Relaxed structures: Li2TaSbO6

In Li2TaSbO6 at 9 GPa, every Li atom was replaced by Na or K. Each began in the structure of Li2TaSbO6, and the atoms and the lattice relaxed at 9 GPa within its symmetry.

Li2TaSbO6 (R3), at 9 GPa, relaxed in PBEsol (VASP):
{"group": "R3", "cell": {"a": 5.029, "c": 13.506}, "sites": [["Li", "3a", 0, 0, 0.218], ["Li", "3a", 0, 0, 0.7225], ["O", "9b", 0.0133, 0.3688, 0.2668], ["O", "9b", 0.0144, 0.6458, 0.7669], ["Sb", "3a", 0, 0, 0.5078], ["Ta", "3a", 0, 0, 0.0069]]}

Li2TaSbO6 (R3), at 9 GPa, relaxed in r2SCAN (VASP):
{"group": "R3", "cell": {"a": 5.026, "c": 13.515}, "sites": [["Li", "3a", 0, 0, 0.2178], ["Li", "3a", 0, 0, 0.7226], ["O", "9b", 0.0128, 0.6437, 0.7672], ["O", "9b", 0.014, 0.3704, 0.2665], ["Sb", "3a", 0, 0, 0.508], ["Ta", "3a", 0, 0, 0.0068]]}

Na2TaSbO6 (R-3), at 9 GPa, relaxed in PBE (Quantum ESPRESSO):
{"group": "R-3", "cell": {"a": 5.439, "c": 13.386}, "sites": [["Na", "6c", 0, 0, 0.25], ["O", "18f", 0.0001, 0.4216, 0.2498], ["Sb", "3a", 0, 0, 0], ["Ta", "3b", 0, 0, 0.5]]}

K2TaSbO6 (Fm-3m), at 9 GPa, relaxed in PBE (Quantum ESPRESSO):
{"group": "Fm-3m", "cell": {"a": 7.916}, "sites": [["K", "8c", 0.25, 0.25, 0.25], ["O", "24e", 0, 0, 0.2505], ["Sb", "4a", 0, 0, 0], ["Ta", "4b", 0, 0, 0.5]]}

K2TaSbO6 (Fm-3m), at 9 GPa, relaxed in PBEsol (VASP):
{"group": "Fm-3m", "cell": {"a": 7.845}, "sites": [["K", "8c", 0.25, 0.25, 0.25], ["O", "24e", 0, 0, 0.2498], ["Sb", "4b", 0, 0, 0.5], ["Ta", "4a", 0, 0, 0]]}

K2TaSbO6 (Fm-3m), at 9 GPa, relaxed in r2SCAN (VASP):
{"group": "Fm-3m", "cell": {"a": 7.844}, "sites": [["K", "8c", 0.25, 0.25, 0.25], ["O", "24e", 0, 0, 0.2496], ["Sb", "4a", 0, 0, 0], ["Ta", "4b", 0, 0, 0.5]]}
